Relaxed structures: InAlGa2TeSe3

Biaxial strain was applied to InAlGa2TeSe3 in the (100) plane. Positive strain is tensile. Indices refer to the conventional cell of the ordered crystal (Cm). The atoms and the rest of the lattice relaxed, so that the only stress is the imposed one.

InAlGa2TeSe3 (Cm), relaxed in LDA (CP2K):
{"group": "Cm", "cell": {"a": 16.598, "b": 3.857, "c": 6.683, "beta": 97.49}, "sites": [["Al", "2a", 0.4203, 0.5, 0.9714], ["Ga", "2a", 0.0714, 0, 0.0236], ["Ga", "2a", 0.4185, 0, 0.4776], ["In", "2a", 0.0736, 0.5, 0.5212], ["Se", "2a", 0.1431, 0.5, 0.1973], ["Se", "2a", 0.3504, 0.5, 0.6214], ["Se", "2a", 0.355, 0, 0.117], ["Te", "2a", 0.1656, 0, 0.7364]]}

InAlGa2TeSe3 (Cm), -0.8% biaxial strain in the (100) plane, relaxed in r2SCAN+D3(BJ) (our DFT code):
{"group": "Cm", "cell": {"a": 17.043, "b": 3.859, "c": 6.689, "beta": 97.43}, "sites": [["Al", "2a", 0.4216, 0.5, 0.9706], ["Ga", "2a", 0.0703, 0, 0.0221], ["Ga", "2a", 0.4196, 0, 0.4781], ["In", "2a", 0.072, 0.5, 0.5228], ["Se", "2a", 0.1397, 0.5, 0.198], ["Se", "2a", 0.3532, 0.5, 0.6214], ["Se", "2a", 0.3585, 0, 0.1173], ["Te", "2a", 0.1631, 0, 0.7358]]}

InAlGa2TeSe3 (Cm), -0.8% biaxial strain in the (100) plane, relaxed in rVV10 (our DFT code):
{"group": "Cm", "cell": {"a": 16.914, "b": 3.948, "c": 6.845, "beta": 97.51}, "sites": [["Al", "2a", 0.4186, 0.5, 0.9709], ["Ga", "2a", 0.0704, 0, 0.0227], ["Ga", "2a", 0.4189, 0, 0.4785], ["In", "2a", 0.0754, 0.5, 0.5211], ["Se", "2a", 0.1437, 0.5, 0.1962], ["Se", "2a", 0.35, 0.5, 0.6223], ["Se", "2a", 0.3546, 0, 0.1164], ["Te", "2a", 0.1665, 0, 0.7379]]}

InAlGa2TeSe3 (Cm), -0.8% biaxial strain in the (100) plane, relaxed in HSE06+D3(BJ) (our DFT code):
{"group": "Cm", "cell": {"a": 16.51, "b": 3.819, "c": 6.626, "beta": 97.54}, "sites": [["Al", "2a", 0.0803, 0, 0.029], ["Ga", "2a", 0.083, 0.5, 0.5236], ["Ga", "2a", 0.4272, 0.5, 0.9758], ["In", "2a", 0.4266, 0, 0.4782], ["Se", "2a", 0.1466, 0.5, 0.8841], ["Se", "2a", 0.151, 0, 0.3795], ["Se", "2a", 0.3546, 0, 0.8], ["Te", "2a", 0.3328, 0.5, 0.2639]]}

InAlGa2TeSe3 (Cm), -0.8% biaxial strain in the (100) plane, relaxed in LDA (CP2K):
{"group": "Cm", "cell": {"a": 16.713, "b": 3.826, "c": 6.629, "beta": 97.49}, "sites": [["Al", "2a", 0.0788, 0, 0.0295], ["Ga", "2a", 0.0813, 0.5, 0.5222], ["Ga", "2a", 0.4287, 0.5, 0.9771], ["In", "2a", 0.4274, 0, 0.4773], ["Se", "2a", 0.1445, 0.5, 0.8838], ["Se", "2a", 0.1498, 0, 0.3793], ["Se", "2a", 0.3574, 0, 0.8014], ["Te", "2a", 0.3341, 0.5, 0.2634]]}

InAlGa2TeSe3 (Cm), +0.8% biaxial strain in the (100) plane, relaxed in r2SCAN+D3(BJ) (our DFT code):
{"group": "Cm", "cell": {"a": 16.857, "b": 3.921, "c": 6.797, "beta": 97.48}, "sites": [["Al", "2a", 0.42, 0.5, 0.9716], ["Ga", "2a", 0.0702, 0, 0.0234], ["Ga", "2a", 0.4195, 0, 0.4779], ["In", "2a", 0.0738, 0.5, 0.5204], ["Se", "2a", 0.1401, 0.5, 0.1958], ["Se", "2a", 0.3539, 0.5, 0.6225], ["Se", "2a", 0.3581, 0, 0.1183], ["Te", "2a", 0.1624, 0, 0.736]]}

InAlGa2TeSe3 (Cm), +0.8% biaxial strain in the (100) plane, relaxed in rVV10 (our DFT code):
{"group": "Cm", "cell": {"a": 16.711, "b": 4.012, "c": 6.955, "beta": 97.6}, "sites": [["Al", "2a", 0.4168, 0.5, 0.9717], ["Ga", "2a", 0.0705, 0, 0.0241], ["Ga", "2a", 0.4186, 0, 0.4784], ["In", "2a", 0.0774, 0.5, 0.5189], ["Se", "2a", 0.1443, 0.5, 0.1944], ["Se", "2a", 0.3505, 0.5, 0.6235], ["Se", "2a", 0.354, 0, 0.117], ["Te", "2a", 0.1659, 0, 0.7379]]}

InAlGa2TeSe3 (Cm), +0.8% biaxial strain in the (100) plane, relaxed in HSE06+D3(BJ) (our DFT code):
{"group": "Cm", "cell": {"a": 16.341, "b": 3.881, "c": 6.733, "beta": 97.66}, "sites": [["Al", "2a", 0.4181, 0.5, 0.9719], ["Ga", "2a", 0.0728, 0, 0.0255], ["Ga", "2a", 0.4169, 0, 0.4761], ["In", "2a", 0.0752, 0.5, 0.5196], ["Se", "2a", 0.1457, 0.5, 0.198], ["Se", "2a", 0.3498, 0.5, 0.6213], ["Se", "2a", 0.3531, 0, 0.1169], ["Te", "2a", 0.1664, 0, 0.7367]]}

InAlGa2TeSe3 (Cm), +0.8% biaxial strain in the (100) plane, relaxed in LDA (CP2K):
{"group": "Cm", "cell": {"a": 16.487, "b": 3.888, "c": 6.736, "beta": 97.53}, "sites": [["Al", "2a", 0.0806, 0, 0.0281], ["Ga", "2a", 0.0817, 0.5, 0.5224], ["Ga", "2a", 0.4285, 0.5, 0.9757], ["In", "2a", 0.4254, 0, 0.4801], ["Se", "2a", 0.1454, 0.5, 0.8825], ["Se", "2a", 0.1494, 0, 0.378], ["Se", "2a", 0.3564, 0, 0.8037], ["Te", "2a", 0.3346, 0.5, 0.2635]]}

InAlGa2TeSe3 (Cm), +1.6% biaxial strain in the (100) plane, relaxed in r2SCAN+D3(BJ) (our DFT code):
{"group": "Cm", "cell": {"a": 16.767, "b": 3.952, "c": 6.851, "beta": 97.52}, "sites": [["Al", "2a", 0.4192, 0.5, 0.972], ["Ga", "2a", 0.0702, 0, 0.024], ["Ga", "2a", 0.4194, 0, 0.4779], ["In", "2a", 0.0747, 0.5, 0.5193], ["Se", "2a", 0.1402, 0.5, 0.1949], ["Se", "2a", 0.3543, 0.5, 0.6231], ["Se", "2a", 0.358, 0, 0.1187], ["Te", "2a", 0.162, 0, 0.736]]}

InAlGa2TeSe3 (Cm), +1.6% biaxial strain in the (100) plane, relaxed in rVV10 (our DFT code):
{"group": "Cm", "cell": {"a": 16.61, "b": 4.043, "c": 7.01, "beta": 97.67}, "sites": [["Al", "2a", 0.4159, 0.5, 0.9719], ["Ga", "2a", 0.0706, 0, 0.0248], ["Ga", "2a", 0.4184, 0, 0.4784], ["In", "2a", 0.0784, 0.5, 0.518], ["Se", "2a", 0.1446, 0.5, 0.1937], ["Se", "2a", 0.3508, 0.5, 0.6241], ["Se", "2a", 0.3538, 0, 0.1171], ["Te", "2a", 0.1656, 0, 0.7379]]}

InAlGa2TeSe3 (Cm), +1.6% biaxial strain in the (100) plane, relaxed in HSE06+D3(BJ) (our DFT code):
{"group": "Cm", "cell": {"a": 16.254, "b": 3.912, "c": 6.786, "beta": 97.72}, "sites": [["Al", "2a", 0.4173, 0.5, 0.9723], ["Ga", "2a", 0.0728, 0, 0.026], ["Ga", "2a", 0.4168, 0, 0.476], ["In", "2a", 0.0762, 0.5, 0.5188], ["Se", "2a", 0.1457, 0.5, 0.1971], ["Se", "2a", 0.3502, 0.5, 0.6216], ["Se", "2a", 0.353, 0, 0.1173], ["Te", "2a", 0.166, 0, 0.7368]]}

InAlGa2TeSe3 (Cm), +1.6% biaxial strain in the (100) plane, relaxed in LDA (CP2K):
{"group": "Cm", "cell": {"a": 16.375, "b": 3.918, "c": 6.79, "beta": 97.59}, "sites": [["Al", "2a", 0.4185, 0.5, 0.9724], ["Ga", "2a", 0.0716, 0, 0.025], ["Ga", "2a", 0.4181, 0, 0.4774], ["In", "2a", 0.0756, 0.5, 0.5188], ["Se", "2a", 0.1439, 0.5, 0.1954], ["Se", "2a", 0.3508, 0.5, 0.6224], ["Se", "2a", 0.3542, 0, 0.118], ["Te", "2a", 0.1652, 0, 0.7365]]}

InAlGa2TeSe3 (Cm), +1.6% biaxial strain in the (100) plane, other dimensions held, relaxed in r2SCAN+D3(BJ) (our DFT code):
{"group": "Cm", "cell": {"a": 16.957, "b": 3.952, "c": 6.851, "beta": 97.59}, "sites": [["Al", "2a", 0.42, 0.5, 0.9715], ["Ga", "2a", 0.0696, 0, 0.0237], ["Ga", "2a", 0.4201, 0, 0.478], ["In", "2a", 0.074, 0.5, 0.5201], ["Se", "2a", 0.1386, 0.5, 0.1953], ["Se", "2a", 0.3554, 0.5, 0.6227], ["Se", "2a", 0.3596, 0, 0.1182], ["Te", "2a", 0.1608, 0, 0.7365]]}

InAlGa2TeSe3 (Cm), +1.6% biaxial strain in the (100) plane, other dimensions held, relaxed in rVV10 (our DFT code):
{"group": "Cm", "cell": {"a": 16.818, "b": 4.043, "c": 7.01, "beta": 97.67}, "sites": [["Al", "2a", 0.4168, 0.5, 0.9714], ["Ga", "2a", 0.0698, 0, 0.0241], ["Ga", "2a", 0.4192, 0, 0.4788], ["In", "2a", 0.0777, 0.5, 0.5188], ["Se", "2a", 0.1427, 0.5, 0.1938], ["Se", "2a", 0.3519, 0.5, 0.624], ["Se", "2a", 0.3554, 0, 0.1168], ["Te", "2a", 0.1645, 0, 0.7382]]}

InAlGa2TeSe3 (Cm), +1.6% biaxial strain in the (100) plane, other dimensions held, relaxed in HSE06+D3(BJ) (our DFT code):
{"group": "Cm", "cell": {"a": 16.435, "b": 3.912, "c": 6.786, "beta": 97.73}, "sites": [["Al", "2a", 0.4182, 0.5, 0.9717], ["Ga", "2a", 0.0721, 0, 0.0255], ["Ga", "2a", 0.4175, 0, 0.4762], ["In", "2a", 0.0755, 0.5, 0.5196], ["Se", "2a", 0.1441, 0.5, 0.1974], ["Se", "2a", 0.3512, 0.5, 0.6216], ["Se", "2a", 0.3545, 0, 0.117], ["Te", "2a", 0.1649, 0, 0.737]]}

InAlGa2TeSe3 (Cm), +1.6% biaxial strain in the (100) plane, other dimensions held, relaxed in LDA (CP2K):
{"group": "Cm", "cell": {"a": 16.603, "b": 3.918, "c": 6.79, "beta": 97.61}, "sites": [["Al", "2a", 0.4195, 0.5, 0.9718], ["Ga", "2a", 0.0708, 0, 0.0244], ["Ga", "2a", 0.419, 0, 0.4777], ["In", "2a", 0.0748, 0.5, 0.5198], ["Se", "2a", 0.1418, 0.5, 0.1957], ["Se", "2a", 0.3522, 0.5, 0.6222], ["Se", "2a", 0.3562, 0, 0.1176], ["Te", "2a", 0.1637, 0, 0.7369]]}
